Relaxed structures: Ta3NbN4O4

In Ta3NbN4O4, a fraction x of the Nb atoms was replaced by Sb. Every composition used one cell of 24 atoms with 2 of these sites, and the atoms and the lattice relaxed.

Ta3NbN4O4 (P1), relaxed in r2SCAN (VASP):
24
Lattice="-1.9313 1.9879 6.2264 -7.7246 0.0004 0.0001 3.8626 -6.7406 0.0019" pbc="T T T"
N -1.93 -5.605 0.675
N 1.932 -5.605 0.675
Ta -5.794 -0.996 1.274
Ta -1.931 -0.996 1.274
O -5.793 -2.86 1.748
O -1.931 -2.861 1.748
O -3.862 -0.884 1.675
O 0 -0.884 1.675
Ta -1.931 -4.668 2.366
Ta 1.931 -4.668 2.366
N -3.862 -4.8 3
N 0 -4.801 3
N -5.794 0.031 3.223
N -1.931 0.03 3.223
Ta -7.725 -0.06 3.878
Ta -3.862 -0.06 3.878
O -5.793 -3.881 4.526
O -1.931 -3.881 4.526
O -3.863 -1.897 4.479
O 0 -1.897 4.479
Nb -3.861 -3.733 4.971
Nb 0.001 -3.733 4.971
N -7.726 0.84 5.557
N -3.863 0.84 5.557

Ta3NbN4O4 (P1), relaxed in PBE (VASP):
24
Lattice="-1.9439 1.9974 6.2659 -7.7743 0.0005 0.0002 3.8876 -6.7663 -0.0001" pbc="T T T"
N -1.942 -5.622 0.674
N 1.945 -5.622 0.674
Ta -5.831 -0.997 1.282
Ta -1.944 -0.997 1.282
O -3.887 -0.888 1.673
O 0 -0.888 1.673
O -5.831 -2.873 1.759
O -1.944 -2.874 1.759
Ta -1.943 -4.692 2.38
Ta 1.944 -4.693 2.38
N -3.887 -4.817 3.016
N 0 -4.817 3.016
N -5.831 0.03 3.244
N -1.944 0.03 3.244
Ta -7.774 -0.05 3.902
Ta -3.887 -0.05 3.902
O -3.887 -1.902 4.508
O 0 -1.902 4.508
O -5.83 -3.894 4.564
O -1.943 -3.895 4.564
Nb -3.886 -3.746 5.001
Nb 0.001 -3.746 5.001
N -7.775 0.842 5.594
N -3.888 0.842 5.594

Ta6NbSbN8O8 (P1), relaxed in PBE (VASP):
24
Lattice="-1.9478 1.9829 6.2631 -7.7985 -0.0029 -0.0013 3.8967 -6.776 0.019" pbc="T T T"
N -1.94 -5.65 0.706
N 1.929 -5.631 0.71
Ta -5.845 -1.008 1.283
Ta -1.948 -1.018 1.313
O -5.791 -2.878 1.736
O -2.006 -2.899 1.694
O -3.904 -0.875 1.724
O 0.008 -0.922 1.697
Ta -1.974 -4.704 2.408
Ta 1.96 -4.692 2.373
N -3.897 -4.847 3.041
N -0.006 -4.699 3.04
N -1.957 0.035 3.204
N -5.837 0.031 3.255
Ta -3.899 -0.156 3.909
Ta -7.791 -0.114 3.893
O -1.999 -3.896 4.533
O -0.011 -1.893 4.516
O -5.803 -3.878 4.558
O -3.884 -1.888 4.593
Sb -0.003 -3.839 4.97
Nb -3.909 -3.834 5.051
N -7.798 0.83 5.589
N -3.888 0.872 5.574

Ta3SbN4O4 (started in Cm), relaxed in PBE (VASP):
24
Lattice="-1.9569 1.9671 6.2574 -7.826 -0.0001 0.0005 3.913 -6.7936 0.0411" pbc="T T T"
N -1.957 -5.68 0.76
N 1.956 -5.68 0.76
Ta -5.87 -1.015 1.328
Ta -1.957 -1.015 1.328
O -5.87 -2.912 1.66
O -1.957 -2.912 1.66
O -3.913 -0.924 1.742
O 0 -0.924 1.742
Ta -1.957 -4.685 2.403
Ta 1.956 -4.685 2.403
N -3.913 -4.737 3.07
N 0 -4.737 3.069
N -5.87 0.025 3.223
N -1.957 0.025 3.223
Ta -7.826 -0.182 3.907
Ta -3.913 -0.182 3.907
O -5.87 -3.891 4.523
O -1.957 -3.891 4.523
O -3.913 -1.907 4.58
O 0 -1.907 4.58
Sb -3.913 -3.894 5.021
Sb 0 -3.894 5.02
N -7.826 0.841 5.578
N -3.913 0.841 5.578
